Relaxed structures: BaMgSiS4

In BaMgSiS4, one Mg atom in 4 was replaced by Al or Sb. All runs used one cell of 28 atoms, in which the atoms and the lattice relaxed.

BaMgSiS4 (P21/m), relaxed in HSE06:
{"group": "P2_1/m", "cell": {"a": 6.093, "b": 6.826, "c": 8.35, "beta": 106.07}, "sites": [["Ba", "2e", 0.2445, 0.75, 0.0655], ["Mg", "2e", 0.167, 0.75, 0.5172], ["S", "2e", 0.3399, 0.25, 0.1013], ["S", "2e", 0.4662, 0.25, 0.5484], ["S", "4f", 0.016, 0.5132, 0.71], ["Si", "2e", 0.2247, 0.25, 0.3163]]}

Al substituting for Mg in BaMgSiS4 (P21/m), 1 in 4, spin-polarized, relaxed in HSE06:
28
Lattice="3.7404 0 8.0344 -6.1133 6.788 0.0386 -6.1133 -6.788 0.0386" pbc="T T T"
Ba -4.74 -5.091 0.473
Ba -4.805 1.697 0.538
S -4.298 -1.727 0.869
S -4.298 5.121 0.869
S -6.861 -3.383 2.437
S -6.92 -0.14 2.389
S -0.748 -0.011 2.398
S -6.92 3.534 2.389
Si -5.482 -1.718 2.599
Si -5.482 5.112 2.599
S -3.874 -5.091 3.577
S -3.908 1.697 3.659
Mg -8.272 -1.757 3.999
Mg -2.158 -1.637 3.96
Al -0.047 1.697 3.992
Mg -6.292 1.697 4.209
S -4.556 -1.726 4.457
S -4.556 5.119 4.457
Si -2.988 -5.091 5.503
Si -2.986 1.697 5.542
S -1.585 -3.483 5.705
S -7.699 0.089 5.744
S -1.677 0.03 5.832
S -1.677 3.364 5.832
S -4.21 -5.091 7.207
S -4.254 1.697 7.237
Ba -3.756 -1.701 7.545
Ba -3.756 5.095 7.545

Al substituting for Mg in BaMgSiS4 (P21/m), 1 in 4, spin-polarized, relaxed in PBEsol (doubtful):
28
Lattice="3.58 0 7.9492 -5.9186 6.7131 0.0699 -5.9186 -6.7131 0.0699" pbc="T T T"
Ba -4.545 -5.035 0.586
Ba -4.633 1.678 0.577
S -4.114 -1.67 0.894
S -4.114 5.027 0.894
S -0.81 -0.033 2.306
S -6.729 -3.324 2.376
S -6.782 -0.057 2.357
S -6.782 3.414 2.357
Si -5.363 -1.659 2.59
Si -5.363 5.016 2.59
S -3.699 1.678 3.565
S -4.013 -5.035 3.744
Mg -8.065 -1.7 3.94
Mg -2.146 -1.656 3.87
Al -0.391 1.678 3.997
Mg -6.076 1.678 4.238
S -4.505 -1.612 4.496
S -4.505 4.969 4.496
Si -2.809 1.678 5.46
Si -2.941 -5.035 5.57
S -1.535 -3.415 5.7
S -1.415 0.049 5.708
S -1.415 3.308 5.708
S -7.453 0.058 5.77
S -4.095 1.678 7.142
S -4.062 -5.035 7.344
Ba -3.621 -1.684 7.485
Ba -3.621 5.041 7.485

Al substituting for Mg in BaMgSiS4 (P21/m), 1 in 4, spin-polarized, relaxed in r2SCAN:
28
Lattice="3.6902 0 8.05 -6.0795 6.7975 0.0611 -6.0795 -6.7975 0.0611" pbc="T T T"
Ba -4.696 -5.098 0.506
Ba -4.766 1.699 0.579
S -4.277 -1.728 0.904
S -4.277 5.127 0.904
S -6.913 -0.128 2.419
S -0.78 -0.014 2.398
S -6.913 3.527 2.419
S -6.86 -3.385 2.459
Si -5.478 -1.714 2.625
Si -5.478 5.112 2.625
S -3.87 -5.098 3.614
S -3.88 1.699 3.688
Mg -2.158 -1.639 3.99
Al -0.079 1.699 3.973
Mg -8.237 -1.76 4.051
Mg -6.269 1.699 4.245
S -4.561 -1.723 4.488
S -4.561 5.122 4.488
Si -2.979 -5.098 5.543
Si -2.961 1.699 5.576
S -1.579 -3.482 5.735
S -7.658 0.084 5.796
S -1.663 0.021 5.87
S -1.663 3.378 5.87
S -4.207 -5.098 7.244
S -4.252 1.699 7.26
Ba -3.774 -1.703 7.572
Ba -3.774 5.102 7.572

Sb substituting for Mg in BaMgSiS4 (P21/m), 1 in 4, spin-polarized, relaxed in HSE06:
28
Lattice="3.9975 0 7.9233 -6.3915 6.819 -0.0265 -6.3915 -6.819 -0.0265" pbc="T T T"
Ba -5.026 -5.114 0.502
Ba -5.069 1.705 0.556
S -4.476 -1.67 0.748
S -4.476 5.079 0.748
S -7.112 -3.291 2.237
S -0.72 -0.118 2.263
S -7.089 -0.057 2.373
S -7.089 3.467 2.373
Si -5.696 -1.689 2.455
Si -5.696 5.098 2.455
S -3.696 -5.114 3.335
S -3.908 1.705 3.375
Mg -8.609 -1.798 3.789
Mg -2.218 -1.611 3.816
S -4.651 -1.748 4.271
Mg -6.228 1.705 4.346
S -4.651 5.158 4.271
Sb 0.422 1.705 4.494
Si -2.912 -5.114 5.293
Si -3.18 1.705 5.326
S -1.671 -3.464 5.691
S -8.063 0.054 5.665
S -1.936 0.045 5.808
S -1.936 3.364 5.808
S -4.542 -5.114 6.703
S -4.842 1.705 6.654
Ba -3.964 -1.683 7.414
Ba -3.964 5.093 7.414

Sb substituting for Mg in BaMgSiS4 (P21/m), 1 in 4, spin-polarized, relaxed in PBEsol:
28
Lattice="3.8734 0 7.8267 -6.2716 6.6697 0.0134 -6.2716 -6.6697 0.0134" pbc="T T T"
Ba -4.918 -5.002 0.517
Ba -4.97 1.667 0.568
S -4.332 -1.645 0.842
S -4.332 4.979 0.842
S -7.033 -3.287 2.238
S -0.762 -0.048 2.225
S -7.037 -0.033 2.334
S -7.037 3.367 2.334
Si -5.646 -1.661 2.488
Si -5.646 4.996 2.488
S -3.622 -5.002 3.29
S -3.836 1.667 3.352
Mg -8.564 -1.742 3.726
Mg -2.293 -1.593 3.713
S -4.687 -1.696 4.355
Mg -6.143 1.667 4.353
Sb 0.344 1.667 4.415
S -4.687 5.03 4.355
Si -2.872 -5.002 5.27
Si -3.101 1.667 5.312
S -1.617 -3.345 5.641
S -7.888 0.01 5.655
S -1.847 0 5.751
S -1.847 3.335 5.751
S -4.47 -5.002 6.72
S -4.718 1.667 6.694
Ba -3.908 -1.659 7.358
Ba -3.908 4.994 7.358

Sb substituting for Mg in BaMgSiS4 (P21/m), 1 in 4, spin-polarized, relaxed in r2SCAN:
28
Lattice="3.9599 0 7.9326 -6.3667 6.8161 -0.0087 -6.3667 -6.8161 -0.0087" pbc="T T T"
Ba -5.006 -5.112 0.524
Ba -5.034 1.704 0.564
S -4.453 -1.683 0.787
S -4.453 5.091 0.787
S -7.114 -3.303 2.263
S -0.748 -0.105 2.271
S -7.088 -0.053 2.376
S -7.088 3.461 2.376
Si -5.702 -1.691 2.478
Si -5.702 5.1 2.478
S -3.679 -5.112 3.355
S -3.9 1.704 3.405
Mg -8.602 -1.787 3.816
Mg -2.235 -1.621 3.824
S -4.674 -1.74 4.306
S -4.674 5.148 4.306
Mg -6.22 1.704 4.374
Sb 0.397 1.704 4.493
Si -2.898 -5.112 5.318
Si -3.165 1.704 5.356
S -1.655 -3.455 5.699
S -8.021 0.047 5.69
S -1.923 0.034 5.821
S -1.923 3.374 5.821
S -4.811 1.704 6.706
S -4.515 -5.112 6.75
Ba -3.972 -1.686 7.433
Ba -3.972 5.094 7.433
